Ti4AlN2S (P-6m2)

Ti4AlN2S was derived from Ti4AlC2S (P-6m2) by replacing C by N.

Method
We optimised the atoms and lattice with plane-wave r2SCAN in our DFT code, keeping the symmetry. For comparison we relaxed it with the hybrid HSE06 (our DFT code) and PBEsol (our DFT code).

Computing times, on virtual CPUs of a shared AMD EPYC server
Method | k-points | One run
r2SCAN (our DFT code) | 14×14×3 | 36 s on 1 CPU
PBEsol (our DFT code) | 14×14×3 | 19 s on 1 CPU
r2SCAN-L (VASP) | 14×14×3 | not given
rSCAN (VASP) | 14×14×3 | not given
HSE06 (our DFT code) | 11×11×3 | 35 s on 4 CPUs
HSE12s (our DFT code) | 11×11×3 | 38 s on 4 CPUs
RPA@r2SCAN (VASP) | n/a | not given
PBEsol+DMFT (w2dynamics) | 20×20×4 | not given
One run is the wall time to compute the 8-atom cell from scratch, at fixed geometry with those k-points, plus any analysis of its bands, orbitals and charges, which differs between methods. The RPA's time for a cell covers about twenty starts of its program, on the primitive cell and several k-meshes, which count as one run. DMFT's k-points and times are for primitive cells, which can have fewer atoms, and one run covers its bands and all the iterations of its loop.

The formation energy's elemental references include the S8 molecule. The resistivity is only the part that phonons cause in a perfect, ordered crystal, by the Boltzmann equation with harmonic phonons and no thermal expansion. In tests, half of 74 compounds measured 1.1 to 2 times r2SCAN's value, or 1.2 to 2.1 times PBEsol's, in part from their defects. A quarter measured more, carbides often several times as much, and a few about a third less than was computed. The mean over directions is the inverse of the mean conductivity, and is near a polycrystal's value. HSE06 tends to make a metal's bands too wide and its moments too large, so a GGA is often nearer to measurement.

Properties
Formation energy (eV/atom): r2SCAN gives −1.513, HSE06 gives −1.458, PBEsol gives −1.518
Volume per atom (Å³): r2SCAN gives 12.63, HSE06 gives 12.42, PBEsol gives 12.36
Resistivity from phonons at 300 K (mean over directions), in μΩ cm: r2SCAN gives 34.5, PBEsol gives 29.3
Bulk modulus (GPa): HSE06 gives 180, PBEsol gives 175

It has no band gap in r2SCAN, and the states at the Fermi level are mainly Ti d. It has none in HSE06 or HSE12s either. Dynamical mean-field theory (PBEsol+DMFT in w2dynamics; U = 4.6 eV and J = 0.57 eV on Ti d; a static U of 6 eV on N p and 3 eV on S p) describes the paramagnet at 600 K. Such results depend on U and J, and some true Mott insulators stay metals. The paramagnet is a Fermi liquid. It has a mass enhancement of 1.2 and no large unscreened d moment.

Stability
At 0 K, r2SCAN finds no imaginary vibration in a supercell of 400 atoms. The RPA's numerical error is about 5 meV per atom in a crystal with a clear gap and 15 in one without, or at times three times that, so it doesn't resolve smaller differences. In RPA@r2SCAN (VASP), at the r2SCAN geometry, this crystal's formation energy from the elements is −1.411 eV/atom.

Structure
The crystal is hexagonal (P-6m2). Its primitive cell in POSCAR format:
Ti4AlN2S
1.0
3.078 0 0
-1.539 2.6656 0
0 0 12.3191
N Al S Ti
2 1 1 4
Direct
0.6667 0.3333 0.2685
0.6667 0.3333 0.7315
0 0 0
0.3333 0.6667 0.5
0 0 0.362
0 0 0.638
0.3333 0.6667 0.1803
0.3333 0.6667 0.8197